Relaxed structures: TiNbCrN3

The Ti and Cr atoms of TiNbCrN3 were arranged in different patterns on the sites that they share. All patterns used one cell of 12 atoms with 4 of these sites, and the atoms and the lattice relaxed.

TiNbCrN3 (P-3m1), P-3m1 order with 33% unlike pairs, spin-polarized, unstable to distortion according to a learned potential, relaxed in PBEsol (VASP):
{"group": "P-3m1", "cell": {"a": 3.011, "c": 14.363}, "sites": [["Cr", "2d", "1/3", "2/3", 0.1657], ["N", "2c", 0, 0, 0.2423], ["N", "2d", "1/3", "2/3", 0.4071], ["N", "2d", "1/3", "2/3", 0.9098], ["Nb", "1a", 0, 0, 0], ["Nb", "1b", 0, 0, 0.5], ["Ti", "2d", "1/3", "2/3", 0.6743]]}

TiNbCrN3 (P-3m1), P-3m1 order with 0% unlike pairs, spin-polarized, relaxed in PBEsol (VASP):
{"group": "P-3m1", "cell": {"a": 3.007, "c": 14.475}, "sites": [["Cr", "2d", "1/3", "2/3", 0.418], ["N", "1a", 0, 0, 0], ["N", "1b", 0, 0, 0.5], ["N", "2d", "1/3", "2/3", 0.1657], ["N", "2d", "1/3", "2/3", 0.6524], ["Nb", "2c", 0, 0, 0.2564], ["Ti", "2d", "1/3", "2/3", 0.9163]]}
